Relaxed structures: ZnV2O4

A uniaxial stress strained ZnV2O4 along [110]. Positive strain is tensile. The atoms and the rest of the lattice relaxed, so that the only stress is the imposed one.

ZnV2O4 (I41/amd), -1.2% uniaxial strain along [110], spin-polarized, relaxed in PBE (Quantum ESPRESSO):
{"group": "Fddd", "origin": 2, "cell": {"a": 8.263, "b": 8.405, "c": 8.568}, "sites": [["O", "32h", 0.0075, 0.0105, 0.2384], ["V", "16c", 0, 0, 0], ["Zn", "8b", 0.125, 0.125, 0.625]]}

ZnV2O4 (I41/amd), +1.2% uniaxial strain along [110], spin-polarized, relaxed in PBE (Quantum ESPRESSO):
{"group": "Fddd", "origin": 2, "cell": {"a": 8.319, "b": 8.464, "c": 8.502}, "sites": [["O", "32h", 0.0085, 0.0113, 0.7399], ["V", "16d", 0, 0, 0.5], ["Zn", "8a", 0.125, 0.125, 0.125]]}

ZnV2O4 (I41/amd), +2.4% uniaxial strain along [110], spin-polarized, relaxed in PBE (Quantum ESPRESSO):
{"group": "Fddd", "origin": 2, "cell": {"a": 8.277, "b": 8.47, "c": 8.564}, "sites": [["O", "32h", 0.0075, 0.0095, 0.237], ["V", "16c", 0, 0, 0], ["Zn", "8b", 0.125, 0.125, 0.625]]}

ZnV2O4 (I41/amd), +2.4% uniaxial strain along [110], other dimensions held, spin-polarized, relaxed in PBE (Quantum ESPRESSO):
{"group": "Fddd", "origin": 2, "cell": {"a": 8.363, "b": 8.534, "c": 8.564}, "sites": [["O", "32h", 0.0087, 0.01, 0.2377], ["V", "16c", 0, 0, 0], ["Zn", "8b", 0.125, 0.125, 0.625]]}
